Relaxed structures: Zr2TiSnN4Cl4

Sheets with different numbers of (001) layers were taken from layered Zr2TiSnN4Cl4, stacked as in the bulk. Indices refer to the conventional cell of the ordered crystal (Fmm2). Each sheet stands free in vacuum, and its atoms and in-plane lattice relaxed.

A sheet of Zr2TiSnN4Cl4 (Fmm2), 1 layer, relaxed in PBE+D3(BJ):
12
Lattice="5.3418 0.0007 0 -0.7838 5.284 0 0 0 18.5577" pbc="T T F"
Cl 2.332 2.704 6.486
Cl 4.505 5.223 6.486
Sn 1.14 1.321 8.184
Ti 3.419 3.964 8.506
N 2.65 0.018 8.84
N -0.371 2.624 8.84
N 2.382 2.761 9.597
N 4.456 5.166 9.597
Zr 3.81 1.322 10.14
Zr 0.748 3.963 10.14
Cl 2.622 0.042 12.069
Cl -0.343 2.6 12.069

A sheet of Zr2TiSnN4Cl4 (Fmm2), 2 layers, relaxed in PBE+D3(BJ):
24
Lattice="5.3448 0.0001 0 -0.7848 5.2868 0 0 0 26.6143" pbc="T T F"
Cl 2.333 2.705 6.495
Cl 4.507 5.226 6.495
Sn 1.14 1.322 8.193
Ti 3.42 3.965 8.514
N 2.652 0.018 8.845
N -0.372 2.626 8.845
N 2.382 2.762 9.605
N 4.458 5.169 9.605
Zr 3.812 1.322 10.145
Zr 0.748 3.965 10.145
Cl 2.64 0.028 12.066
Cl -0.36 2.615 12.066
Cl 0.053 0.061 14.549
Cl 2.227 2.582 14.549
Sn 3.42 3.965 16.24
Ti 1.14 1.322 16.557
N 4.933 2.66 16.888
N 1.907 5.27 16.888
N 0.101 0.118 17.647
N 2.179 2.526 17.647
Zr 3.812 1.322 18.187
Zr 0.748 3.965 18.187
Cl 4.902 2.687 20.116
Cl 1.938 5.243 20.116

A sheet of Zr2TiSnN4Cl4 (Fmm2), 3 layers, relaxed in PBE+D3(BJ):
36
Lattice="5.3458 0.0002 0 -0.7848 5.2878 0 0 0 34.671" pbc="T T F"
Cl 2.333 2.705 6.51
Cl 4.508 5.227 6.51
Sn 1.14 1.322 8.208
Ti 3.421 3.966 8.529
N 2.652 0.018 8.86
N -0.372 2.626 8.86
N 2.383 2.763 9.62
N 4.459 5.17 9.62
Zr 3.813 1.322 10.159
Zr 0.748 3.966 10.159
Cl 2.64 0.028 12.08
Cl -0.36 2.616 12.08
Cl 0.053 0.062 14.558
Cl 2.227 2.583 14.558
Sn 3.421 3.966 16.247
Ti 1.14 1.322 16.565
N 4.934 2.661 16.893
N 1.907 5.271 16.893
N 0.101 0.117 17.655
N 2.179 2.527 17.655
Zr 3.813 1.322 18.192
Zr 0.748 3.966 18.192
Cl 4.92 2.673 20.113
Cl 1.922 5.259 20.113
Cl 2.333 2.705 22.592
Cl 4.508 5.227 22.592
Sn 1.14 1.322 24.283
Ti 3.421 3.966 24.6
N 2.653 0.017 24.931
N -0.373 2.627 24.931
N 2.382 2.762 25.69
N 4.459 5.17 25.69
Zr 3.813 1.322 26.23
Zr 0.748 3.966 26.23
Cl 2.622 0.044 28.158
Cl -0.342 2.6 28.158
